Computed properties of Ge2BiSbTe5 (P1)

This crystal was derived from Ge2BiSbTe5 (Cm; itself made from Ge2Sb2Te5 by substitution) by rearranging the Ge and Sb atoms into a pattern of space group P1.

Method
The geometry is from PBEsol (our DFT code, 420 eV cutoff). Single-point runs followed with the hybrid PBE0 (VASP). Values from the machine-learned potential PET-OMat-S follow a separate relaxation.

Computing times, on virtual CPUs of a shared Intel Xeon (Granite Rapids) server
Method | k-points | One run
PBEsol (our DFT code) | 3×3×2 | 4.8 min on 2 CPUs
r2SCAN (VASP) | 3×3×2 | not given
PBE0 (VASP) | 2×2×1 | not given
PET-OMat-S | n/a | under 1 s on 1 CPU
One run is the wall time to compute the 18-atom cell from scratch, at fixed geometry with those k-points, plus any analysis of its bands, orbitals and charges, which differs between methods.

The PBE0 k-mesh misses a band edge, which was reached by a step of 0.24 eV along the PBEsol bands. Spin-orbit coupling is left out of the properties listed below, though the crystal holds Bi and Te.

Properties
Band gap (eV): PBEsol gives 0.15, PBE0 gives 1.07
Formation energy (eV/atom): PBEsol gives −0.082, PET-OMat-S gives −0.102
Volume per atom (Å³): PBEsol gives 30.78, PET-OMat-S gives 33.62
Bulk modulus (GPa): PET-OMat-S gives 19

Stability
At 0 K, PET-OMat-S finds no imaginary vibration in a supercell of 72 atoms.

Structure
The crystal is triclinic (P1). Its primitive cell in fractional coordinates:
a, b, c = 7.392, 7.455, 11.228 Å; α, β, γ = 71.32°, 108.68°, 99.31°
Ge 0.2484 0.7168 0.2497
Ge 0.4549 0.7189 0.6496
Ge 0.3807 0.2608 0.9552
Ge 0.8877 0.754 0.4596
Sb 0.7492 0.2267 0.7449
Sb 0.9506 0.217 0.1538
Te 0.1002 0.525 0.7006
Te 0.586 0.0205 0.2013
Te 0.2725 0.5152 0.0867
Te 0.7678 0.0026 0.5823
Te 0.0134 0.0025 0.9989
Te 0.5019 0.5181 0.4949
Te 0.6955 0.5071 0.8928
Te 0.2063 0.9941 0.4014
Te 0.912 0.5205 0.304
Te 0.4001 0.013 0.8052
Bi 0.6352 0.7436 0.0609
Bi 0.1378 0.2437 0.5583